Relaxed structures: La5YO9

Biaxial strain was applied to La5YO9 in the (0001) plane. Positive strain is tensile. The atoms and the rest of the lattice relaxed, so that the only stress is the imposed one.

La5YO9 (R3), +1.2% biaxial strain in the (0001) plane, relaxed in PBE (VASP):
{"group": "R3", "cell": {"a": 6.829, "c": 18.153}, "sites": [["La", "3a", 0, 0, 0.252], ["La", "3a", 0, 0, 0.5828], ["La", "9b", 0.0051, 0.3358, 0.7473], ["O", "3a", 0, 0, 0.1214], ["O", "3a", 0, 0, 0.4506], ["O", "3a", 0, 0, 0.7856], ["O", "9b", 0.0005, 0.322, 0.8842], ["O", "9b", 0.0103, 0.6691, 0.6672], ["Y", "3a", 0, 0, 0.9115]]}

La5YO9 (R3), +2.4% biaxial strain in the (0001) plane, relaxed in PBE (VASP):
{"group": "R3", "cell": {"a": 6.91, "c": 17.882}, "sites": [["La", "3a", 0, 0, 0.4173], ["La", "3a", 0, 0, 0.7473], ["La", "9b", 0.0032, 0.3301, 0.9195], ["O", "3a", 0, 0, 0.2151], ["O", "3a", 0, 0, 0.5504], ["O", "3a", 0, 0, 0.8788], ["O", "9b", 0.0028, 0.6788, 0.9994], ["O", "9b", 0.0114, 0.3441, 0.7819], ["Y", "3a", 0, 0, 0.0886]]}

La5YO9 (R3), +3.6% biaxial strain in the (0001) plane, relaxed in PBE (VASP):
{"group": "R3", "cell": {"a": 6.991, "c": 17.598}, "sites": [["La", "3a", 0, 0, 0.4181], ["La", "3a", 0, 0, 0.7461], ["La", "9b", 0.0043, 0.3282, 0.9197], ["O", "3a", 0, 0, 0.2159], ["O", "3a", 0, 0, 0.5522], ["O", "3a", 0, 0, 0.8782], ["O", "9b", 0.003, 0.6861, 0.9996], ["O", "9b", 0.0093, 0.3421, 0.7813], ["Y", "3a", 0, 0, 0.0878]]}

La5YO9 (R3), +3.6% biaxial strain in the (0001) plane, other dimensions held, relaxed in PBE (VASP):
{"group": "R3", "cell": {"a": 6.991, "c": 18.413}, "sites": [["La", "3a", 0, 0, 0.4145], ["La", "3a", 0, 0, 0.7492], ["La", "9b", 0.0001, 0.3282, 0.5849], ["O", "3a", 0, 0, 0.2163], ["O", "3a", 0, 0, 0.5435], ["O", "3a", 0, 0, 0.8826], ["O", "9b", 0.0027, 0.3166, 0.1163], ["O", "9b", 0.0325, 0.6879, 0.3311], ["Y", "3a", 0, 0, 0.097]]}
